Relaxed structures: Pd2Ge

In Pd2Ge, one Ge atom in 9 (site 1 of 2) was replaced by Mn, Ni or Pb. All runs used one cell of 27 atoms, in which the atoms and the lattice relaxed.

Pd2Ge (P31m), relaxed in r2SCAN+rVV10:
{"group": "P31m", "cell": {"a": 6.685, "c": 3.451}, "sites": [["Ge", "1a", 0, 0, 0.9999], ["Ge", "2b", "1/3", "2/3", 0.5008], ["Pd", "3c", 0, 0.2686, 0.4998], ["Pd", "3c", 0, 0.608, 0.9997]]}

Mn substituting for Ge (site 1 of 2) in Pd2Ge (P31m), 1 in 9, spin-polarized, relaxed in r2SCAN:
{"group": "R3m", "cell": {"a": 11.829, "c": 10.065}, "sites": [["Ge", "3a", 0, 0, 0.3261], ["Ge", "3a", 0, 0, 0.6862], ["Ge", "18c", 0, 0.3387, 0.833], ["Mn", "3a", 0, 0, 0.9863], ["Pd", "9b", 0.0698, 0.5349, 0.6651], ["Pd", "9b", 0.0785, 0.5392, 0.3417], ["Pd", "9b", 0.0796, 0.5398, 0.9949], ["Pd", "9b", 0.1748, 0.0874, 0.5049], ["Pd", "9b", 0.1824, 0.0912, 0.1614], ["Pd", "9b", 0.1988, 0.0994, 0.8331]]}

Mn substituting for Ge (site 1 of 2) in Pd2Ge (P31m), 1 in 9, spin-polarized, relaxed in PBEsol:
{"group": "R3m", "cell": {"a": 11.95, "c": 9.591}, "sites": [["Ge", "3a", 0, 0, 0.3177], ["Ge", "3a", 0, 0, 0.6889], ["Ge", "18c", 0.0062, 0.3361, 0.166], ["Mn", "3a", 0, 0, 0.992], ["Pd", "9b", 0.0741, 0.5371, 0.667], ["Pd", "9b", 0.0794, 0.5397, 0.9928], ["Pd", "9b", 0.0843, 0.5422, 0.3421], ["Pd", "9b", 0.175, 0.0875, 0.501], ["Pd", "9b", 0.1905, 0.0952, 0.1601], ["Pd", "9b", 0.2003, 0.1001, 0.8387]]}

Mn substituting for Ge (site 1 of 2) in Pd2Ge (P31m), 1 in 9, spin-polarized, relaxed in r2SCAN+rVV10:
{"group": "R3m", "cell": {"a": 11.837, "c": 9.912}, "sites": [["Ge", "3a", 0, 0, 0.3245], ["Ge", "3a", 0, 0, 0.6871], ["Ge", "18c", 0.0055, 0.3339, 0.1663], ["Mn", "3a", 0, 0, 0.987], ["Pd", "9b", 0.0705, 0.5353, 0.6654], ["Pd", "9b", 0.0796, 0.5398, 0.9944], ["Pd", "9b", 0.0796, 0.5398, 0.3418], ["Pd", "9b", 0.1748, 0.0874, 0.5043], ["Pd", "9b", 0.184, 0.092, 0.161], ["Pd", "9b", 0.1993, 0.0997, 0.8341]]}

Mn substituting for Ge (site 1 of 2) in Pd2Ge (P31m), 1 in 9, spin-polarized, relaxed in HSE06:
{"group": "R3m", "cell": {"a": 11.805, "c": 10.064}, "sites": [["Ge", "3a", 0, 0, 0.3257], ["Ge", "3a", 0, 0, 0.679], ["Ge", "18c", 0.0036, 0.3342, 0.1673], ["Mn", "3a", 0, 0, 0.9938], ["Pd", "9b", 0.0705, 0.5353, 0.6687], ["Pd", "9b", 0.0754, 0.5377, 0.3368], ["Pd", "9b", 0.0773, 0.5387, 0.9953], ["Pd", "9b", 0.1755, 0.0877, 0.5023], ["Pd", "9b", 0.1859, 0.0929, 0.1668], ["Pd", "9b", 0.193, 0.0965, 0.8291]]}

Mn substituting for Ge (site 1 of 2) in Pd2Ge (P31m), 1 in 9, spin-polarized, relaxed in HISS:
{"group": "R3m", "cell": {"a": 11.746, "c": 10.093}, "sites": [["Ge", "3a", 0, 0, 0.3266], ["Ge", "3a", 0, 0, 0.677], ["Ge", "18c", 0.0032, 0.3341, 0.1675], ["Mn", "3a", 0, 0, 0.9946], ["Pd", "9b", 0.0697, 0.5349, 0.6694], ["Pd", "9b", 0.0735, 0.5368, 0.3359], ["Pd", "9b", 0.0764, 0.5382, 0.9956], ["Pd", "9b", 0.1752, 0.0876, 0.5022], ["Pd", "9b", 0.1855, 0.0927, 0.1685], ["Pd", "9b", 0.1913, 0.0956, 0.8274]]}

Ni substituting for Ge (site 1 of 2) in Pd2Ge (P31m), 1 in 9, spin-polarized, relaxed in r2SCAN:
{"group": "R3m", "cell": {"a": 11.821, "c": 9.979}, "sites": [["Ge", "3a", 0, 0, 0.3271], ["Ge", "3a", 0, 0, 0.6965], ["Ge", "18c", 0.002, 0.3416, 0.8307], ["Ni", "3a", 0, 0, 0.9747], ["Pd", "9b", 0.0667, 0.5333, 0.6598], ["Pd", "9b", 0.0808, 0.5404, 0.996], ["Pd", "9b", 0.082, 0.541, 0.3479], ["Pd", "9b", 0.1743, 0.0871, 0.5083], ["Pd", "9b", 0.1757, 0.0879, 0.1531], ["Pd", "9b", 0.204, 0.102, 0.8407]]}

Ni substituting for Ge (site 1 of 2) in Pd2Ge (P31m), 1 in 9, spin-polarized, relaxed in PBEsol:
{"group": "R3m", "cell": {"a": 11.866, "c": 9.66}, "sites": [["Ge", "3a", 0, 0, 0.3265], ["Ge", "3a", 0, 0, 0.7063], ["Ge", "18c", 0.0017, 0.3429, 0.8306], ["Ni", "3a", 0, 0, 0.9641], ["Pd", "9b", 0.0655, 0.5327, 0.6577], ["Pd", "9b", 0.0842, 0.5421, 0.9952], ["Pd", "9b", 0.0848, 0.5424, 0.3522], ["Pd", "9b", 0.1744, 0.0872, 0.5114], ["Pd", "9b", 0.1747, 0.0874, 0.1475], ["Pd", "9b", 0.2109, 0.1054, 0.8424]]}

Ni substituting for Ge (site 1 of 2) in Pd2Ge (P31m), 1 in 9, spin-polarized, relaxed in r2SCAN+rVV10:
{"group": "R3m", "cell": {"a": 11.808, "c": 9.866}, "sites": [["Ge", "3a", 0, 0, 0.3266], ["Ge", "3a", 0, 0, 0.6965], ["Ge", "18c", 0.0015, 0.3412, 0.8311], ["Ni", "3a", 0, 0, 0.9751], ["Pd", "9b", 0.067, 0.5335, 0.6601], ["Pd", "9b", 0.0808, 0.5404, 0.996], ["Pd", "9b", 0.082, 0.541, 0.3473], ["Pd", "9b", 0.1745, 0.0872, 0.5081], ["Pd", "9b", 0.1765, 0.0883, 0.1531], ["Pd", "9b", 0.2036, 0.1018, 0.8405]]}

Ni substituting for Ge (site 1 of 2) in Pd2Ge (P31m), 1 in 9, spin-polarized, relaxed in HSE06:
{"group": "R3m", "cell": {"a": 11.745, "c": 10.078}, "sites": [["Ge", "3a", 0, 0, 0.3267], ["Ge", "3a", 0, 0, 0.6779], ["Ge", "18c", 0, 0.3357, 0.8333], ["Ni", "3a", 0, 0, 0.9939], ["Pd", "9b", 0.0704, 0.5352, 0.6669], ["Pd", "9b", 0.0753, 0.5377, 0.9973], ["Pd", "9b", 0.0755, 0.5377, 0.3367], ["Pd", "9b", 0.1762, 0.0881, 0.5019], ["Pd", "9b", 0.1824, 0.0912, 0.1642], ["Pd", "9b", 0.189, 0.0945, 0.8337]]}

Ni substituting for Ge (site 1 of 2) in Pd2Ge (P31m), 1 in 9, spin-polarized, relaxed in HISS:
{"group": "R3m", "cell": {"a": 11.669, "c": 10.137}, "sites": [["Ge", "3a", 0, 0, 0.3276], ["Ge", "3a", 0, 0, 0.675], ["Ge", "18c", 0.0017, 0.3334, 0.1667], ["Ni", "3a", 0, 0, 0.9958], ["Pd", "9b", 0.0698, 0.5349, 0.6679], ["Pd", "9b", 0.0732, 0.5366, 0.3353], ["Pd", "9b", 0.074, 0.537, 0.9976], ["Pd", "9b", 0.1759, 0.0879, 0.5014], ["Pd", "9b", 0.182, 0.091, 0.1663], ["Pd", "9b", 0.1861, 0.093, 0.8318]]}

Pb substituting for Ge (site 1 of 2) in Pd2Ge (P31m), 1 in 9, relaxed in r2SCAN:
{"group": "R3m", "cell": {"a": 11.807, "c": 10.386}, "sites": [["Ge", "3a", 0, 0, 0.3271], ["Ge", "3a", 0, 0, 0.6697], ["Ge", "18c", 0.0047, 0.3372, 0.1681], ["Pb", "3a", 0, 0, 0.9998], ["Pd", "9b", 0.0682, 0.5341, 0.6755], ["Pd", "9b", 0.0721, 0.5361, 0.3317], ["Pd", "9b", 0.0757, 0.5379, 0.9943], ["Pd", "9b", 0.1742, 0.0871, 0.5001], ["Pd", "9b", 0.1911, 0.0955, 0.821], ["Pd", "9b", 0.1934, 0.0967, 0.1758]]}

Pb substituting for Ge (site 1 of 2) in Pd2Ge (P31m), 1 in 9, relaxed in PBEsol:
{"group": "R3m", "cell": {"a": 11.927, "c": 9.916}, "sites": [["Ge", "3a", 0, 0, 0.3267], ["Ge", "3a", 0, 0, 0.6706], ["Ge", "18c", 0.0043, 0.3367, 0.1681], ["Pb", "3a", 0, 0, 0.9992], ["Pd", "9b", 0.0725, 0.5363, 0.6741], ["Pd", "9b", 0.076, 0.538, 0.3327], ["Pd", "9b", 0.0794, 0.5397, 0.9944], ["Pd", "9b", 0.1786, 0.0893, 0.5004], ["Pd", "9b", 0.1955, 0.0977, 0.8213], ["Pd", "9b", 0.1967, 0.0983, 0.1754]]}

Pb substituting for Ge (site 1 of 2) in Pd2Ge (P31m), 1 in 9, relaxed in r2SCAN+rVV10:
{"group": "R3m", "cell": {"a": 11.784, "c": 10.286}, "sites": [["Ge", "3a", 0, 0, 0.3271], ["Ge", "3a", 0, 0, 0.6699], ["Ge", "18c", 0.0046, 0.3371, 0.168], ["Pb", "3a", 0, 0, 0.9997], ["Pd", "9b", 0.0687, 0.5343, 0.6748], ["Pd", "9b", 0.0724, 0.5362, 0.3321], ["Pd", "9b", 0.0759, 0.538, 0.9945], ["Pd", "9b", 0.1746, 0.0873, 0.5002], ["Pd", "9b", 0.1914, 0.0957, 0.8212], ["Pd", "9b", 0.1933, 0.0967, 0.1756]]}

Pb substituting for Ge (site 1 of 2) in Pd2Ge (P31m), 1 in 9, relaxed in HSE06:
{"group": "R3m", "cell": {"a": 11.787, "c": 10.331}, "sites": [["Ge", "3a", 0, 0, 0.3287], ["Ge", "3a", 0, 0, 0.6684], ["Ge", "18c", 0.0041, 0.3367, 0.1678], ["Pb", "3a", 0, 0, 0.0002], ["Pd", "9b", 0.0685, 0.5342, 0.6741], ["Pd", "9b", 0.0711, 0.5356, 0.3315], ["Pd", "9b", 0.0751, 0.5375, 0.9955], ["Pd", "9b", 0.175, 0.0875, 0.5003], ["Pd", "9b", 0.1894, 0.0947, 0.8211], ["Pd", "9b", 0.1918, 0.0959, 0.1761]]}

Pb substituting for Ge (site 1 of 2) in Pd2Ge (P31m), 1 in 9, relaxed in HISS:
{"group": "R3m", "cell": {"a": 11.742, "c": 10.318}, "sites": [["Ge", "3a", 0, 0, 0.3293], ["Ge", "3a", 0, 0, 0.668], ["Ge", "18c", 0.0039, 0.3366, 0.1677], ["Pb", "3a", 0, 0, 0.0002], ["Pd", "9b", 0.0681, 0.5341, 0.6738], ["Pd", "9b", 0.0703, 0.5351, 0.3314], ["Pd", "9b", 0.0745, 0.5372, 0.9959], ["Pd", "9b", 0.1749, 0.0874, 0.5004], ["Pd", "9b", 0.1885, 0.0942, 0.821], ["Pd", "9b", 0.1909, 0.0954, 0.1763]]}
